Relaxed structures: Cu2CdSnO4

In Cu2CdSnO4, every Sn atom was replaced by Ge, Hf or W. Each began in the structure of Cu2CdSnO4, and the atoms and the lattice relaxed within its symmetry.

Cu2CdSnO4 (I4mm), unstable to distortion according to a learned potential, relaxed in r2SCAN (VASP):
{"group": "I4mm", "cell": {"a": 5.543, "c": 6.634}, "sites": [["Cd", "2a", 0, 0, 0.392], ["Cu", "4b", 0, 0.5, 0.1848], ["O", "8c", 0.2384, 0.2384, 0.7135], ["Sn", "2a", 0, 0, 0.8844]]}

Cu2CdSnO4 (I4mm), unstable to distortion according to a learned potential, relaxed in PBEsol (VASP):
{"group": "I4mm", "cell": {"a": 5.519, "c": 6.476}, "sites": [["Cd", "2a", 0, 0, 0.4019], ["Cu", "4b", 0, 0.5, 0.1824], ["O", "8c", 0.2393, 0.2393, 0.7099], ["Sn", "2a", 0, 0, 0.8938]]}

Cu2CdGeO4 (I4mm), unstable to distortion according to a learned potential, relaxed in PBEsol (VASP):
{"group": "I4mm", "cell": {"a": 5.449, "c": 6.436}, "sites": [["Cd", "2a", 0, 0, 0.3918], ["Cu", "4b", 0, 0.5, 0.1854], ["Ge", "2a", 0, 0, 0.8677], ["O", "8c", 0.2301, 0.2301, 0.7174]]}

Cu2CdHfO4 (I4mm), unstable to distortion according to a learned potential, relaxed in PBEsol (VASP):
{"group": "I4mm", "cell": {"a": 5.622, "c": 6.012}, "sites": [["Cd", "2a", 0, 0, 0.3948], ["Cu", "4b", 0, 0.5, 0.2006], ["Hf", "2a", 0, 0, 0.8686], ["O", "8c", 0.2313, 0.2313, 0.7088]]}

Cu2CdGeO4 (I4mm), held on the lattice of Cu2CdSnO4, relaxed in r2SCAN (VASP):
{"group": "I4mm", "cell": {"a": 5.543, "c": 6.635}, "sites": [["Cd", "2a", 0, 0, 0.3745], ["Cu", "4b", 0, 0.5, 0.1927], ["Ge", "2a", 0, 0, 0.8557], ["O", "8c", 0.2286, 0.2286, 0.7211]]}

Cu2CdGeO4 (I4mm), held on the lattice of Cu2CdSnO4, relaxed in PBEsol (VASP):
{"group": "I4mm", "cell": {"a": 5.519, "c": 6.477}, "sites": [["Cd", "2a", 0, 0, 0.3829], ["Cu", "4b", 0, 0.5, 0.1893], ["Ge", "2a", 0, 0, 0.862], ["O", "8c", 0.2292, 0.2292, 0.7191]]}
